Relaxed structures: LaPd2P2

Biaxial strain was applied to LaPd2P2 in the (001) plane. Positive strain is tensile. Indices refer to the conventional cell of the ordered crystal (I4/mmm). The atoms and the rest of the lattice relaxed, so that the only stress is the imposed one.

LaPd2P2 (I4/mmm), relaxed in r2SCAN (VASP):
{"group": "I4/mmm", "cell": {"a": 4.215, "c": 9.93}, "sites": [["La", "2a", 0, 0, 0], ["P", "4e", 0, 0, 0.3867], ["Pd", "4d", 0, 0.5, 0.25]]}

LaPd2P2 (I4/mmm), +1.2% biaxial strain in the (001) plane, relaxed in PBEsol (VASP):
{"group": "I4/mmm", "cell": {"a": 4.206, "c": 9.764}, "sites": [["La", "2a", 0, 0, 0], ["P", "4e", 0, 0, 0.3845], ["Pd", "4d", 0, 0.5, 0.25]]}

LaPd2P2 (I4/mmm), +1.2% biaxial strain in the (001) plane, relaxed in r2SCAN (VASP):
{"group": "I4/mmm", "cell": {"a": 4.265, "c": 9.807}, "sites": [["La", "2a", 0, 0, 0], ["P", "4e", 0, 0, 0.3855], ["Pd", "4d", 0, 0.5, 0.25]]}

LaPd2P2 (I4/mmm), +2.4% biaxial strain in the (001) plane, relaxed in PBEsol (VASP):
{"group": "I4/mmm", "cell": {"a": 4.256, "c": 9.643}, "sites": [["La", "2a", 0, 0, 0], ["P", "4e", 0, 0, 0.3832], ["Pd", "4d", 0, 0.5, 0.25]]}

LaPd2P2 (I4/mmm), +2.4% biaxial strain in the (001) plane, relaxed in r2SCAN (VASP):
{"group": "I4/mmm", "cell": {"a": 4.316, "c": 9.688}, "sites": [["La", "2a", 0, 0, 0], ["P", "4e", 0, 0, 0.3843], ["Pd", "4d", 0, 0.5, 0.25]]}

LaPd2P2 (I4/mmm), +3.6% biaxial strain in the (001) plane, relaxed in PBEsol (VASP):
{"group": "I4/mmm", "cell": {"a": 4.306, "c": 9.526}, "sites": [["La", "2a", 0, 0, 0], ["P", "4e", 0, 0, 0.3819], ["Pd", "4d", 0, 0.5, 0.25]]}

LaPd2P2 (I4/mmm), +3.6% biaxial strain in the (001) plane, relaxed in r2SCAN (VASP):
{"group": "I4/mmm", "cell": {"a": 4.366, "c": 9.573}, "sites": [["La", "2a", 0, 0, 0], ["P", "4e", 0, 0, 0.3831], ["Pd", "4d", 0, 0.5, 0.25]]}

LaPd2P2 (I4/mmm), +3.6% biaxial strain in the (001) plane, other dimensions held, relaxed in PBEsol (VASP):
{"group": "I4/mmm", "cell": {"a": 4.306, "c": 9.889}, "sites": [["La", "2a", 0, 0, 0], ["P", "4e", 0, 0, 0.383], ["Pd", "4d", 0, 0.5, 0.25]]}

LaPd2P2 (I4/mmm), +3.6% biaxial strain in the (001) plane, other dimensions held, relaxed in r2SCAN (VASP):
{"group": "I4/mmm", "cell": {"a": 4.366, "c": 9.93}, "sites": [["La", "2a", 0, 0, 0], ["P", "4e", 0, 0, 0.3845], ["Pd", "4d", 0, 0.5, 0.25]]}
